Cubic Cs2RbPF6 from first principles

This crystal was built from Cs2RbAsF6 (Fm-3m) by replacing As by P.

We optimised the atoms and lattice with plane-wave r2SCAN in our DFT code, keeping the symmetry. For comparison we relaxed it with the hybrid HSE06 (our DFT code) and PBEsol (our DFT code).

Computing times, on virtual CPUs of a shared AMD EPYC server
Method | k-points | One run
r2SCAN (our DFT code) | 5×5×5 | 20 s on 1 CPU
PBEsol (our DFT code) | 5×5×5 | 13 s on 1 CPU
SCAN (GPAW) | 5×5×5 | not given
HSE06 (our DFT code) | 3×3×3 | 34 s on 1 CPU
HSE12s+SOC (our DFT code) | 3×3×3 | 2.4 min on 2 CPUs
One run is the wall time to compute the 10-atom cell from scratch, at fixed geometry with those k-points, plus any analysis of its bands, orbitals and charges, which differs between methods. Semilocal runs correct the energies, forces and stresses of HSE06 (our DFT code) and HSE12s+SOC (our DFT code) for a coarse k-mesh, and a single run's time leaves them out.

A machine-learned potential finds that this structure, once disturbed, distorts and gains at least 87 meV per atom. The formation energy's elemental references include orthorhombic P. The HSE06 k-mesh is coarse, which can put its gap about 0.05 eV off.

The crystal is cubic (Fm-3m). Its primitive cell in fractional coordinates:
a, b, c = 6.582, 6.582, 6.582 Å; α, β, γ = 60°, 60°, 60°
F 0.7135 0.2865 0.2865
F 0.2865 0.7135 0.7135
F 0.2865 0.7135 0.2865
F 0.7135 0.2865 0.7135
F 0.2865 0.2865 0.7135
F 0.7135 0.7135 0.2865
P 0.5 0.5 0.5
Rb 0 0 0
Cs 0.25 0.25 0.25
Cs 0.75 0.75 0.75

Rb has 6 F at 2.67 Å; P has 6 F at 1.99 Å.

At 0 K, r2SCAN finds it unstable, with imaginary vibration at the zone centre (down to 209i cm⁻¹).

Property | Method and value
Band gap (eV) | r2SCAN gives 4.30, HSE06 gives 5.15, PBEsol gives 3.85
Formation energy (eV/atom) | r2SCAN gives −2.588, HSE06 gives −2.452, PBEsol gives −2.464
Volume per atom (Å³) | r2SCAN gives 20.16, HSE06 gives 20.60, PBEsol gives 19.87
Bulk modulus (GPa) | HSE06 gives 32, PBEsol gives 34
Harmonic-mean hole mass (m_e) | r2SCAN gives 1.76, HSE06 gives 1.84, PBEsol gives 1.59

In r2SCAN the gap is nearly direct; the valence edge is mainly F p and P s. Local-orbital LDA in the program SIESTA disagrees on the bulk modulus, giving 55 GPa.